Relaxed structures: TiIr4Al5

In TiIr4Al5, every Ti atom was replaced by Mo, Ta or W. Each began in the structure of TiIr4Al5, and the atoms and the lattice relaxed within its symmetry.

TiIr4Al5 (P4/mmm), relaxed in PBEsol (our DFT code):
{"group": "P4/mmm", "cell": {"a": 2.952, "c": 15.939}, "sites": [["Al", "1d", 0.5, 0.5, 0.5], ["Al", "2h", 0.5, 0.5, 0.1174], ["Al", "2h", 0.5, 0.5, 0.3086], ["Ir", "2g", 0, 0, 0.2141], ["Ir", "2g", 0, 0, 0.4051], ["Ti", "1a", 0, 0, 0]]}

TiIr4Al5 (P4/mmm), relaxed in OFR2 (VASP):
{"group": "P4/mmm", "cell": {"a": 2.95, "c": 15.977}, "sites": [["Al", "1d", 0.5, 0.5, 0.5], ["Al", "2h", 0.5, 0.5, 0.1176], ["Al", "2h", 0.5, 0.5, 0.3085], ["Ir", "2g", 0, 0, 0.2142], ["Ir", "2g", 0, 0, 0.4051], ["Ti", "1a", 0, 0, 0]]}

TiIr4Al5 (P4/mmm), relaxed in HSE06 (our DFT code):
{"group": "P4/mmm", "cell": {"a": 2.943, "c": 16.018}, "sites": [["Al", "1d", 0.5, 0.5, 0.5], ["Al", "2h", 0.5, 0.5, 0.1188], ["Al", "2h", 0.5, 0.5, 0.3093], ["Ir", "2g", 0, 0, 0.2159], ["Ir", "2g", 0, 0, 0.4058], ["Ti", "1a", 0, 0, 0]]}

TiIr4Al5 (P4/mmm), relaxed in HSEsol (our DFT code):
{"group": "P4/mmm", "cell": {"a": 2.929, "c": 15.895}, "sites": [["Al", "1d", 0.5, 0.5, 0.5], ["Al", "2h", 0.5, 0.5, 0.1181], ["Al", "2h", 0.5, 0.5, 0.3089], ["Ir", "2g", 0, 0, 0.2154], ["Ir", "2g", 0, 0, 0.4056], ["Ti", "1a", 0, 0, 0]]}

MoIr4Al5 (P4/mmm), unstable to distortion according to a learned potential, relaxed in PBEsol (our DFT code):
{"group": "P4/mmm", "cell": {"a": 2.971, "c": 15.455}, "sites": [["Al", "1d", 0.5, 0.5, 0.5], ["Al", "2h", 0.5, 0.5, 0.1096], ["Al", "2h", 0.5, 0.5, 0.3045], ["Ir", "2g", 0, 0, 0.2077], ["Ir", "2g", 0, 0, 0.4029], ["Mo", "1a", 0, 0, 0]]}

MoIr4Al5 (P4/mmm), unstable to distortion according to a learned potential, relaxed in OFR2 (VASP):
{"group": "P4/mmm", "cell": {"a": 2.969, "c": 15.486}, "sites": [["Al", "1d", 0.5, 0.5, 0.5], ["Al", "2h", 0.5, 0.5, 0.1102], ["Al", "2h", 0.5, 0.5, 0.3047], ["Ir", "2g", 0, 0, 0.208], ["Ir", "2g", 0, 0, 0.403], ["Mo", "1a", 0, 0, 0]]}

MoIr4Al5 (P4/mmm), unstable to distortion according to a learned potential, relaxed in HSE06 (our DFT code):
{"group": "P4/mmm", "cell": {"a": 2.954, "c": 15.606}, "sites": [["Al", "1d", 0.5, 0.5, 0.5], ["Al", "2h", 0.5, 0.5, 0.1122], ["Al", "2h", 0.5, 0.5, 0.3056], ["Ir", "2g", 0, 0, 0.2094], ["Ir", "2g", 0, 0, 0.4036], ["Mo", "1a", 0, 0, 0]]}

MoIr4Al5 (P4/mmm), unstable to distortion according to a learned potential, relaxed in HSEsol (our DFT code):
{"group": "P4/mmm", "cell": {"a": 2.939, "c": 15.502}, "sites": [["Al", "1d", 0.5, 0.5, 0.5], ["Al", "2h", 0.5, 0.5, 0.1116], ["Al", "2h", 0.5, 0.5, 0.3054], ["Ir", "2g", 0, 0, 0.2091], ["Ir", "2g", 0, 0, 0.4035], ["Mo", "1a", 0, 0, 0]]}

TaIr4Al5 (P4/mmm), relaxed in OFR2 (VASP):
{"group": "P4/mmm", "cell": {"a": 2.955, "c": 15.988}, "sites": [["Al", "1d", 0.5, 0.5, 0.5], ["Al", "2h", 0.5, 0.5, 0.1201], ["Al", "2h", 0.5, 0.5, 0.3098], ["Ir", "2g", 0, 0, 0.2152], ["Ir", "2g", 0, 0, 0.4056], ["Ta", "1a", 0, 0, 0]]}

TaIr4Al5 (P4/mmm), relaxed in HSEsol (our DFT code):
{"group": "P4/mmm", "cell": {"a": 2.933, "c": 15.941}, "sites": [["Al", "1d", 0.5, 0.5, 0.5], ["Al", "2h", 0.5, 0.5, 0.1203], ["Al", "2h", 0.5, 0.5, 0.3098], ["Ir", "2g", 0, 0, 0.2163], ["Ir", "2g", 0, 0, 0.406], ["Ta", "1a", 0, 0, 0]]}

WIr4Al5 (P4/mmm), unstable to distortion according to a learned potential, relaxed in PBEsol (our DFT code):
{"group": "P4/mmm", "cell": {"a": 2.968, "c": 15.514}, "sites": [["Al", "1d", 0.5, 0.5, 0.5], ["Al", "2h", 0.5, 0.5, 0.111], ["Al", "2h", 0.5, 0.5, 0.3052], ["Ir", "2g", 0, 0, 0.2085], ["Ir", "2g", 0, 0, 0.4032], ["W", "1a", 0, 0, 0]]}

WIr4Al5 (P4/mmm), unstable to distortion according to a learned potential, relaxed in OFR2 (VASP):
{"group": "P4/mmm", "cell": {"a": 2.966, "c": 15.54}, "sites": [["Al", "1d", 0.5, 0.5, 0.5], ["Al", "2h", 0.5, 0.5, 0.1113], ["Al", "2h", 0.5, 0.5, 0.3053], ["Ir", "2g", 0, 0, 0.2087], ["Ir", "2g", 0, 0, 0.4033], ["W", "1a", 0, 0, 0]]}

WIr4Al5 (P4/mmm), unstable to distortion according to a learned potential, relaxed in HSE06 (our DFT code):
{"group": "P4/mmm", "cell": {"a": 2.954, "c": 15.621}, "sites": [["Al", "1d", 0.5, 0.5, 0.5], ["Al", "2h", 0.5, 0.5, 0.1129], ["Al", "2h", 0.5, 0.5, 0.306], ["Ir", "2g", 0, 0, 0.2099], ["Ir", "2g", 0, 0, 0.4037], ["W", "1a", 0, 0, 0]]}

WIr4Al5 (P4/mmm), unstable to distortion according to a learned potential, relaxed in HSEsol (our DFT code):
{"group": "P4/mmm", "cell": {"a": 2.94, "c": 15.535}, "sites": [["Al", "1d", 0.5, 0.5, 0.5], ["Al", "2h", 0.5, 0.5, 0.1128], ["Al", "2h", 0.5, 0.5, 0.3059], ["Ir", "2g", 0, 0, 0.2098], ["Ir", "2g", 0, 0, 0.4037], ["W", "1a", 0, 0, 0]]}
